Relaxed structures: RuCu3S4

One point defect at a time was put into RuCu3S4: S-on-Ru antisite; Cu-on-Ru antisite. The perfect cell has 32 atoms. Its lattice was held, and the atoms relaxed.

RuCu3S4 (I-42m), relaxed in r2SCAN (VASP):
{"group": "I-42m", "cell": {"a": 5.224, "c": 10.306}, "sites": [["Cu", "2a", 0, 0, 0], ["Cu", "4d", 0, 0.5, 0.25], ["Ru", "2b", 0, 0, 0.5], ["S", "8i", 0.2455, 0.2455, 0.6242]]}

RuCu3S4 (I-42m), relaxed in PBEsol (VASP):
{"group": "I-42m", "cell": {"a": 5.194, "c": 10.187}, "sites": [["Cu", "2a", 0, 0, 0], ["Cu", "4d", 0, 0.5, 0.25], ["Ru", "2b", 0, 0, 0.5], ["S", "8i", 0.2463, 0.2463, 0.6245]]}

A neutral S-on-Ru antisite in RuCu3S4 (I-42m), 32-atom cell, relaxed in r2SCAN (VASP):
32
Lattice="5.2244 -5.2244 0 -5.2244 -5.2244 0 -5.2244 0 -10.3064" pbc="T T T"
Cu -0.035 -5.231 -10.287
S -6.536 -6.589 -9.108
S -3.878 -9.14 -9.043
S -1.32 -6.585 -9.009
S -3.873 -3.959 -9.017
Cu -5.172 -7.8 -7.789
Cu -7.805 -5.259 -7.787
Cu -2.509 -5.203 -7.679
Cu -5.188 -2.628 -7.731
S -3.772 -1.42 -6.574
S -3.948 -6.454 -6.459
S -6.519 -3.946 -6.476
S -1.225 -3.835 -6.372
Cu -2.596 -7.789 -5.244
Ru -5.224 -5.178 -5.161
S 0 -5.034 -5.161
Cu -2.629 -2.564 -5.077
S 1.225 -3.835 -3.95
S -1.277 -1.23 -3.862
S -3.93 -3.946 -3.846
S -1.452 -6.644 -3.748
Cu -0.036 -7.852 -2.591
Cu 2.509 -5.203 -2.643
Cu -2.643 -5.259 -2.535
Cu -0.053 -2.575 -2.533
S -1.351 -9.184 -1.305
S 1.32 -6.585 -1.313
S -1.346 -3.916 -1.279
S -3.913 -6.589 -1.214
Cu 0.035 -5.231 -0.034
Ru 2.612 -2.683 -0.008
Ru -2.612 -2.611 -0.008

A neutral S-on-Ru antisite in RuCu3S4 (I-42m), 32-atom cell, relaxed in PBEsol (VASP):
32
Lattice="5.1935 -5.1935 0 -5.1935 -5.1935 0 -5.1935 0 -10.1867" pbc="T T T"
Cu -0.028 -5.201 -10.175
S -6.497 -6.541 -8.983
S -3.865 -9.086 -8.937
S -1.313 -6.535 -8.905
S -3.864 -3.921 -8.912
Cu -5.172 -7.789 -7.678
Cu -7.761 -5.21 -7.691
Cu -2.518 -5.172 -7.606
Cu -5.152 -2.586 -7.638
S -3.764 -1.374 -6.453
S -3.935 -6.43 -6.399
S -6.466 -3.916 -6.408
S -1.266 -3.83 -6.314
Cu -2.592 -7.758 -5.197
Ru -5.194 -5.159 -5.101
S 0 -5.093 -5.101
Cu -2.602 -2.565 -5.004
S 1.266 -3.83 -3.888
S -3.921 -3.916 -3.794
S -1.259 -1.236 -3.802
S -1.43 -6.568 -3.749
Cu -0.042 -7.779 -2.564
Cu 2.518 -5.172 -2.596
Cu -2.626 -5.21 -2.51
Cu -0.022 -2.596 -2.524
S -1.33 -9.114 -1.29
S 1.313 -6.535 -1.297
S -1.328 -3.892 -1.265
S -3.89 -6.541 -1.219
Cu 0.028 -5.201 -0.026
Ru 2.597 -2.654 -0.007
Ru -2.597 -2.596 -0.007

A neutral Cu-on-Ru antisite in RuCu3S4 (I-42m), 32-atom cell, relaxed in r2SCAN (VASP):
{"group": "I-4m2", "cell": {"a": 7.388, "c": 20.613}, "sites": [["Cu", "2b", 0, 0, 0.5], ["Cu", "4e", 0, 0, 0.2536], ["Cu", "4f", 0, 0.5, 0.5013], ["Cu", "16j", 0.2456, 0.2541, 0.6242], ["Ru", "2a", 0, 0, 0], ["Ru", "2c", 0, 0.5, 0.25], ["Ru", "2d", 0, 0.5, 0.75], ["S", "8i", 0, 0.2448, 0.0624], ["S", "8i", 0, 0.248, 0.5619], ["S", "8i", 0, 0.2516, 0.8102], ["S", "8i", 0, 0.2581, 0.3138]]}

A neutral Cu-on-Ru antisite in RuCu3S4 (I-42m), 32-atom cell, relaxed in PBEsol (VASP):
{"group": "I-4m2", "cell": {"a": 7.345, "c": 20.373}, "sites": [["Cu", "2b", 0, 0, 0.5], ["Cu", "4e", 0, 0, 0.2541], ["Cu", "4f", 0, 0.5, 0.5008], ["Cu", "16j", 0.2455, 0.2543, 0.8757], ["Ru", "2a", 0, 0, 0], ["Ru", "2c", 0, 0.5, 0.25], ["Ru", "2d", 0, 0.5, 0.75], ["S", "8i", 0, 0.2456, 0.0626], ["S", "8i", 0, 0.2483, 0.5618], ["S", "8i", 0, 0.2502, 0.8102], ["S", "8i", 0, 0.2579, 0.3142]]}
